Relaxed structures: Ba2Zn

In Ba2Zn, every Zn atom was replaced by Li, Ga or In. Each began in the structure of Ba2Zn, and the atoms and the lattice relaxed within its symmetry.

Ba2Zn (I4/mcm), relaxed in LDA (GPAW):
{"group": "I4/mcm", "cell": {"a": 7.875, "c": 7.406}, "sites": [["Ba", "8h", 0.1904, 0.3096, 0.5], ["Zn", "4a", 0, 0, 0.25]]}

Ba2Zn (I4/mcm), relaxed in HSE06 (our DFT code):
{"group": "I4/mcm", "cell": {"a": 8.331, "c": 7.853}, "sites": [["Ba", "8h", 0.1946, 0.3054, 0.5], ["Zn", "4a", 0, 0, 0.25]]}

Ba2Li (I4/mcm), relaxed in LDA (GPAW):
{"group": "I4/mcm", "cell": {"a": 8.722, "c": 6.972}, "sites": [["Ba", "8h", 0.1636, 0.3364, 0], ["Li", "4a", 0, 0, 0.25]]}

Ba2Li (I4/mcm), relaxed in r2SCAN (our DFT code):
{"group": "I4/mcm", "cell": {"a": 9.126, "c": 7.604}, "sites": [["Ba", "8h", 0.1678, 0.3322, 0.5], ["Li", "4a", 0, 0, 0.25]]}

Ba2Li (I4/mcm), relaxed in HSE06 (our DFT code):
{"group": "I4/mcm", "cell": {"a": 9.135, "c": 7.716}, "sites": [["Ba", "8h", 0.1691, 0.3309, 0.5], ["Li", "4a", 0, 0, 0.25]]}

Ba2Ga (I4/mcm), relaxed in LDA (GPAW):
{"group": "I4/mcm", "cell": {"a": 7.886, "c": 7.574}, "sites": [["Ba", "8h", 0.1988, 0.3012, 0.5], ["Ga", "4a", 0, 0, 0.25]]}

Ba2Ga (I4/mcm), relaxed in r2SCAN (our DFT code):
{"group": "I4/mcm", "cell": {"a": 8.213, "c": 7.813}, "sites": [["Ba", "8h", 0.2088, 0.2912, 0.5], ["Ga", "4a", 0, 0, 0.25]]}

Ba2Ga (I4/mcm), relaxed in HSE06 (our DFT code):
{"group": "I4/mcm", "cell": {"a": 8.295, "c": 7.802}, "sites": [["Ba", "8h", 0.2027, 0.2973, 0.5], ["Ga", "4a", 0, 0, 0.25]]}

Ba2In (I4/mcm), relaxed in LDA (GPAW):
{"group": "I4/mcm", "cell": {"a": 8.225, "c": 7.717}, "sites": [["Ba", "8h", 0.1914, 0.3086, 0.5], ["In", "4a", 0, 0, 0.25]]}

Ba2In (I4/mcm), relaxed in r2SCAN (our DFT code):
{"group": "I4/mcm", "cell": {"a": 8.565, "c": 8.002}, "sites": [["Ba", "8h", 0.1989, 0.3011, 0.5], ["In", "4a", 0, 0, 0.25]]}

Ba2In (I4/mcm), relaxed in HSE06 (our DFT code):
{"group": "I4/mcm", "cell": {"a": 8.662, "c": 7.921}, "sites": [["Ba", "8h", 0.1942, 0.3058, 0.5], ["In", "4a", 0, 0, 0.25]]}

Ba2Li (I4/mcm), held on the lattice of Ba2Zn, relaxed in PBEsol (our DFT code):
{"group": "I4/mcm", "cell": {"a": 8.018, "c": 7.507}, "sites": [["Ba", "8h", 0.1697, 0.3303, 0.5], ["Li", "4a", 0, 0, 0.25]]}

Ba2Li (I4/mcm), held on the lattice of Ba2Zn, relaxed in LDA (GPAW):
{"group": "I4/mcm", "cell": {"a": 7.875, "c": 7.406}, "sites": [["Ba", "8h", 0.1699, 0.3301, 0.5], ["Li", "4a", 0, 0, 0.25]]}

Ba2Li (I4/mcm), held on the lattice of Ba2Zn, relaxed in r2SCAN (our DFT code):
{"group": "I4/mcm", "cell": {"a": 8.191, "c": 7.791}, "sites": [["Ba", "8h", 0.174, 0.326, 0.5], ["Li", "4a", 0, 0, 0.25]]}

Ba2Li (I4/mcm), held on the lattice of Ba2Zn, relaxed in HSE06 (our DFT code):
{"group": "I4/mcm", "cell": {"a": 8.331, "c": 7.853}, "sites": [["Ba", "8h", 0.1735, 0.3265, 0.5], ["Li", "4a", 0, 0, 0.25]]}
